Relaxed structures: B4P3As

Shear strain was applied to B4P3As between [11-20] and [1-100]. The strain is the decrease of the right angle between them, in hundredths of a radian. Only the atoms relaxed in the strained cells.

B4P3As (P3m1), +1.2% shear strain between [11-20] and [1-100], relaxed in PBEsol (VASP):
8
Lattice="1.6298 2.8036 0 1.5963 -2.7842 0 0 0 -10.7001" pbc="T T T"
B 1.605 -0.922 -10.677
P 1.606 -0.922 -8.701
B 1.621 0.941 -8.045
P 1.62 0.941 -6.065
B 1.605 -0.922 -5.424
As 1.604 -0.922 -3.34
B 1.622 0.941 -2.59
P 1.621 0.941 -0.633

B4P3As (P3m1), +2.4% shear strain between [11-20] and [1-100], relaxed in PBEsol (VASP):
8
Lattice="1.6466 2.8132 0 1.5795 -2.7745 0 0 0 -10.7001" pbc="T T T"
B 1.598 -0.912 -10.677
P 1.598 -0.912 -8.701
B 1.629 0.951 -8.045
P 1.628 0.95 -6.065
B 1.597 -0.912 -5.424
As 1.595 -0.912 -3.34
B 1.63 0.951 -2.59
P 1.629 0.95 -0.633

B4P3As (P3m1), +3.6% shear strain between [11-20] and [1-100], relaxed in PBEsol (VASP):
8
Lattice="1.6633 2.8229 0 1.5628 -2.7649 0 0 0 -10.7001" pbc="T T T"
B 1.59 -0.902 -10.677
P 1.591 -0.902 -8.701
B 1.637 0.96 -8.045
P 1.635 0.96 -6.065
B 1.589 -0.902 -5.424
As 1.587 -0.902 -3.34
B 1.639 0.96 -2.59
P 1.636 0.96 -0.633
